Crystal record: NaYVO4 (Pbcm)

The starting structure is that of NaYTiO4 (Pbcm), with Ti replaced by V.

VASP relaxed the atoms and the lattice in PBE+U, with PBE PAW potentials (O, Na_pv, V_pv, Y_sv), a 520 eV cutoff, Gaussian smearing of 0.05 eV, U = 3.25 eV on V d and 2×4×4 k-points along the computed cell's own vectors. r2SCAN was run once at that geometry, with no U, from the same starting spins. The spins are collinear and spin–orbit coupling is left out, so no moment has an orbital part. An atom's moment is the part within a sphere round it, so the atoms' moments needn't add up to the cell's. In a test, such moments on V to Ni lay typically 0.2 to 0.4 μB from measured ordered moments. In a test, a search of spin orders like the one below ended with antiparallel spins for three in four known antiferromagnets, and with parallel ones for seven in eight ferromagnets.

Computing times, on virtual CPUs of a shared server
Method | k-points | Work | Runs | Total CPU time
PBE+U (VASP) | 2×4×4 | 1 cell of 28 atoms, relaxed | 6 | 4.5 h
r2SCAN (VASP) | 2×4×4 | 1 cell of 28 atoms, fixed geometry | 1 | 82 min
A total includes any relaxation, mostly from another method's geometry, and further runs for band edges, spin states, other properties or references, whose cells and meshes can differ.

A machine-learned potential finds that the relaxed structure, once disturbed, distorts and gains about 7 meV per atom or more. The PBE+U formation energy is against the pure elements, each relaxed by the same method but with no U on V. It includes the fitted corrections of Wang et al. (2021) that the Materials Project uses: −0.687 eV for each O and −1.700 eV for each V. In a test on known compounds, such values lay typically 0.05 eV per atom from measured enthalpies, and over 0.18 in one case of ten. It doesn't show whether the crystal is stable against other compounds.

The crystal is orthorhombic (Pbcm). Its 28-atom cell in JSON:
{"lattice_angstrom": [[11.9085, 0.0, 0.0], [0.0, 5.5033, 0.0], [0.0, 0.0, 5.3724]], "species": ["O", "O", "O", "O", "O", "O", "O", "O", "O", "O", "O", "O", "O", "O", "O", "O", "Na", "Na", "Na", "Na", "V", "V", "V", "V", "Y", "Y", "Y", "Y"], "fractional": [[0.5978, 0.5598, 0.25], [0.4022, 0.4402, 0.75], [0.4022, 0.0598, 0.25], [0.5978, 0.9402, 0.75], [0.932, 0.4283, 0.25], [0.068, 0.5717, 0.75], [0.068, 0.9283, 0.25], [0.932, 0.0717, 0.75], [0.2477, 0.75, 0.5], [0.7523, 0.25, 0.0], [0.7523, 0.25, 0.5], [0.2477, 0.75, 0.0], [0.7924, 0.75, 0.0], [0.2076, 0.25, 0.5], [0.2076, 0.25, 0.0], [0.7924, 0.75, 0.5], [0.4047, 0.9925, 0.75], [0.5953, 0.4925, 0.75], [0.5953, 0.0075, 0.25], [0.4047, 0.5075, 0.25], [0.2592, 0.0099, 0.25], [0.2592, 0.4901, 0.75], [0.7408, 0.5099, 0.25], [0.7408, 0.9901, 0.75], [0.1097, 0.9725, 0.75], [0.8903, 0.4725, 0.75], [0.1097, 0.5275, 0.25], [0.8903, 0.0275, 0.25]]}

Spin moments in μB, in the same order of atoms:
PBE+U: −0.07 0.07 −0.07 0.07 0.00 0.00 0.00 0.00 0.00 0.00 0.00 0.00 0.00 0.00 0.00 0.00 0.00 0.00 0.00 0.00 1.00 −1.00 1.00 −1.00 0.00 0.00 0.00 0.00
r2SCAN: −0.08 0.08 −0.08 0.08 0.00 0.00 0.00 0.00 0.00 0.00 0.00 0.00 0.00 0.00 0.00 0.00 0.00 0.00 0.00 0.00 0.95 −0.95 0.95 −0.95 0.00 0.00 0.00 0.00

Net spin moment of the 28-atom cell: PBE+U gives 0.00 μB, r2SCAN gives 0.00 μB
Formation energy: PBE+U gives −2.961 eV/atom
Volume: PBE+U gives 12.57 Å³ per atom

In PBE+U the state given has antiparallel spins that cancel, and a gap at the computed k-points. Its spins started with sizes of 3 μB on V. The crystal was first relaxed from a start with parallel spins, and two other patterns of signs were then tried at that geometry. The lower lay 37 meV per atom of V below the first state, so it was relaxed in its turn and is the one given. The first had parallel spins, with a net moment of 4.00 μB for this cell. An order that wasn't tried may lie lower. The relaxation kept the symmetry of the atoms and their starting spins. Any distortions of under 0.02 Å were then averaged out.